Relaxed structures: Mg3Cu2Zn2P4

One point defect at a time was put into Mg3Cu2Zn2P4: P vacancy (7-fold site); Zn vacancy; Cu-on-Zn antisite. The perfect cell has 33 atoms. Its lattice was held, and the atoms relaxed.

Mg3Cu2Zn2P4 (P-3m1), relaxed in r2SCAN+D3(BJ)-ATM:
{"group": "P-3m1", "cell": {"a": 3.898, "c": 13.399}, "sites": [["Cu", "2d", "1/3", "2/3", 0.1334], ["Mg", "1a", 0, 0, 0], ["Mg", "2c", 0, 0, 0.2586], ["P", "2d", "1/3", "2/3", 0.3762], ["P", "2d", "1/3", "2/3", 0.8708], ["Zn", "2d", "1/3", "2/3", 0.5644]]}

A neutral P vacancy (7-fold site) in Mg3Cu2Zn2P4 (P-3m1), 33-atom cell, relaxed in r2SCAN:
{"group": "P31m", "cell": {"a": 6.773, "c": 13.516}, "sites": [["Cu", "1a", 0, 0, 0.1643], ["Cu", "2b", "1/3", "2/3", 0.1211], ["Cu", "3c", 0, 0.6645, 0.8607], ["Mg", "3c", 0, 0.3166, 0], ["Mg", "3c", 0, 0.3294, 0.7387], ["Mg", "3c", 0, 0.3619, 0.2605], ["P", "1a", 0, 0, 0.8734], ["P", "2b", "1/3", "2/3", 0.3839], ["P", "2b", "1/3", "2/3", 0.8749], ["P", "3c", 0, 0.6706, 0.6233], ["P", "3c", 0, 0.6716, 0.1348], ["Zn", "1a", 0, 0, 0.5582], ["Zn", "2b", "1/3", "2/3", 0.5638], ["Zn", "3c", 0, 0.7194, 0.4289]]}

A neutral P vacancy (7-fold site) in Mg3Cu2Zn2P4 (P-3m1), 33-atom cell, relaxed in PBEsol:
{"group": "P31m", "cell": {"a": 6.75, "c": 13.421}, "sites": [["Cu", "1a", 0, 0, 0.1634], ["Cu", "2b", "1/3", "2/3", 0.1205], ["Cu", "3c", 0, 0.6645, 0.8597], ["Mg", "3c", 0, 0.3163, 0.0004], ["Mg", "3c", 0, 0.3298, 0.7389], ["Mg", "3c", 0, 0.3587, 0.2612], ["P", "1a", 0, 0, 0.8729], ["P", "2b", "1/3", "2/3", 0.3842], ["P", "2b", "1/3", "2/3", 0.8754], ["P", "3c", 0, 0.6709, 0.6233], ["P", "3c", 0, 0.6711, 0.1349], ["Zn", "1a", 0, 0, 0.5579], ["Zn", "2b", "1/3", "2/3", 0.5641], ["Zn", "3c", 0, 0.7186, 0.4285]]}

A neutral P vacancy (7-fold site) in Mg3Cu2Zn2P4 (P-3m1), 33-atom cell, relaxed in r2SCAN+D3(BJ)-ATM:
{"group": "P31m", "cell": {"a": 6.752, "c": 13.399}, "sites": [["Cu", "1a", 0, 0, 0.1672], ["Cu", "2b", "1/3", "2/3", 0.1177], ["Cu", "3c", 0, 0.6643, 0.8589], ["Mg", "3c", 0, 0.3138, 0.0002], ["Mg", "3c", 0, 0.3301, 0.7391], ["Mg", "3c", 0, 0.3638, 0.2604], ["P", "1a", 0, 0, 0.8737], ["P", "2b", "1/3", "2/3", 0.3844], ["P", "2b", "1/3", "2/3", 0.877], ["P", "3c", 0, 0.6702, 0.6247], ["P", "3c", 0, 0.6721, 0.135], ["Zn", "1a", 0, 0, 0.5605], ["Zn", "2b", "1/3", "2/3", 0.5643], ["Zn", "3c", 0, 0.7246, 0.4269]]}

A neutral Zn vacancy in Mg3Cu2Zn2P4 (P-3m1), 33-atom cell, relaxed in r2SCAN:
{"group": "P31m", "cell": {"a": 6.773, "c": 13.516}, "sites": [["Cu", "1a", 0, 0, 0.1875], ["Cu", "2b", "1/3", "2/3", 0.122], ["Cu", "3c", 0, 0.6649, 0.8554], ["Mg", "3c", 0, 0.3173, 0.9988], ["Mg", "3c", 0, 0.328, 0.7227], ["Mg", "3c", 0, 0.3669, 0.2683], ["P", "1a", 0, 0, 0.3637], ["P", "1a", 0, 0, 0.8701], ["P", "2b", "1/3", "2/3", 0.3833], ["P", "2b", "1/3", "2/3", 0.8706], ["P", "3c", 0, 0.6683, 0.6228], ["P", "3c", 0, 0.672, 0.1295], ["Zn", "2b", "1/3", "2/3", 0.5682], ["Zn", "3c", 0, 0.6907, 0.4448]]}

A neutral Zn vacancy in Mg3Cu2Zn2P4 (P-3m1), 33-atom cell, relaxed in PBEsol:
{"group": "P31m", "cell": {"a": 6.75, "c": 13.421}, "sites": [["Cu", "1a", 0, 0, 0.1877], ["Cu", "2b", "1/3", "2/3", 0.1193], ["Cu", "3c", 0, 0.6652, 0.8533], ["Mg", "3c", 0, 0.3161, 0.9985], ["Mg", "3c", 0, 0.3317, 0.7252], ["Mg", "3c", 0, 0.3682, 0.2668], ["P", "1a", 0, 0, 0.3642], ["P", "1a", 0, 0, 0.87], ["P", "2b", "1/3", "2/3", 0.3845], ["P", "2b", "1/3", "2/3", 0.8713], ["P", "3c", 0, 0.6722, 0.6236], ["P", "3c", 0, 0.6731, 0.1299], ["Zn", "2b", "1/3", "2/3", 0.5695], ["Zn", "3c", 0, 0.6896, 0.4445]]}

A neutral Zn vacancy in Mg3Cu2Zn2P4 (P-3m1), 33-atom cell, relaxed in r2SCAN+D3(BJ)-ATM:
{"group": "P31m", "cell": {"a": 6.752, "c": 13.399}, "sites": [["Cu", "1a", 0, 0, 0.1873], ["Cu", "2b", "1/3", "2/3", 0.1193], ["Cu", "3c", 0, 0.6648, 0.8529], ["Mg", "3c", 0, 0.3156, 0.9985], ["Mg", "3c", 0, 0.3283, 0.7239], ["Mg", "3c", 0, 0.3672, 0.2676], ["P", "1a", 0, 0, 0.3644], ["P", "1a", 0, 0, 0.8705], ["P", "2b", "1/3", "2/3", 0.3836], ["P", "2b", "1/3", "2/3", 0.8718], ["P", "3c", 0, 0.6687, 0.6245], ["P", "3c", 0, 0.6721, 0.1298], ["Zn", "2b", "1/3", "2/3", 0.569], ["Zn", "3c", 0, 0.6902, 0.445]]}

A neutral Cu-on-Zn antisite in Mg3Cu2Zn2P4 (P-3m1), 33-atom cell, relaxed in r2SCAN:
{"group": "P31m", "cell": {"a": 6.773, "c": 13.516}, "sites": [["Cu", "1a", 0, 0, 0.1809], ["Cu", "1a", 0, 0, 0.5801], ["Cu", "2b", "1/3", "2/3", 0.1216], ["Cu", "3c", 0, 0.6658, 0.8612], ["Mg", "3c", 0, 0.3178, 0.0001], ["Mg", "3c", 0, 0.3335, 0.7318], ["Mg", "3c", 0, 0.3641, 0.2634], ["P", "1a", 0, 0, 0.3616], ["P", "1a", 0, 0, 0.8707], ["P", "2b", "1/3", "2/3", 0.3808], ["P", "2b", "1/3", "2/3", 0.8692], ["P", "3c", 0, 0.6693, 0.6212], ["P", "3c", 0, 0.6708, 0.128], ["Zn", "2b", "1/3", "2/3", 0.5653], ["Zn", "3c", 0, 0.6856, 0.4387]]}

A neutral Cu-on-Zn antisite in Mg3Cu2Zn2P4 (P-3m1), 33-atom cell, relaxed in PBEsol:
{"group": "P31m", "cell": {"a": 6.75, "c": 13.421}, "sites": [["Cu", "1a", 0, 0, 0.1806], ["Cu", "1a", 0, 0, 0.5667], ["Cu", "2b", "1/3", "2/3", 0.12], ["Cu", "3c", 0, 0.6659, 0.8589], ["Mg", "3c", 0, 0.3178, 0.9997], ["Mg", "3c", 0, 0.3332, 0.7326], ["Mg", "3c", 0, 0.3646, 0.2632], ["P", "1a", 0, 0, 0.363], ["P", "1a", 0, 0, 0.8707], ["P", "2b", "1/3", "2/3", 0.3827], ["P", "2b", "1/3", "2/3", 0.8705], ["P", "3c", 0, 0.6717, 0.1292], ["P", "3c", 0, 0.6729, 0.6228], ["Zn", "2b", "1/3", "2/3", 0.5675], ["Zn", "3c", 0, 0.6838, 0.4395]]}

A neutral Cu-on-Zn antisite in Mg3Cu2Zn2P4 (P-3m1), 33-atom cell, relaxed in r2SCAN+D3(BJ)-ATM:
{"group": "P31m", "cell": {"a": 6.752, "c": 13.399}, "sites": [["Cu", "1a", 0, 0, 0.1803], ["Cu", "1a", 0, 0, 0.5714], ["Cu", "2b", "1/3", "2/3", 0.12], ["Cu", "3c", 0, 0.6657, 0.8596], ["Mg", "3c", 0, 0.3171, 0.9999], ["Mg", "3c", 0, 0.3327, 0.7324], ["Mg", "3c", 0, 0.3637, 0.2631], ["P", "1a", 0, 0, 0.3629], ["P", "1a", 0, 0, 0.871], ["P", "2b", "1/3", "2/3", 0.3814], ["P", "2b", "1/3", "2/3", 0.8706], ["P", "3c", 0, 0.6707, 0.6229], ["P", "3c", 0, 0.6709, 0.1285], ["Zn", "2b", "1/3", "2/3", 0.5669], ["Zn", "3c", 0, 0.6841, 0.4391]]}
